Relaxed structures: NbRu3

In NbRu3, every Nb atom was replaced by Mo, Ta or W. Each began in the structure of NbRu3, and the atoms and the lattice relaxed within its symmetry.

MoRu3 (Pm-3m), relaxed in PBE (Quantum ESPRESSO):
{"group": "Pm-3m", "cell": {"a": 3.848}, "sites": [["Mo", "1a", 0, 0, 0], ["Ru", "3c", 0, 0.5, 0.5]]}

WRu3 (Pm-3m), relaxed in PBE (Quantum ESPRESSO):
{"group": "Pm-3m", "cell": {"a": 3.856}, "sites": [["Ru", "3c", 0, 0.5, 0.5], ["W", "1a", 0, 0, 0]]}

WRu3 (Pm-3m), held on the lattice of NbRu3, relaxed in PBE (Quantum ESPRESSO):
{"group": "Pm-3m", "cell": {"a": 3.892}, "sites": [["Ru", "3c", 0, 0.5, 0.5], ["W", "1a", 0, 0, 0]]}
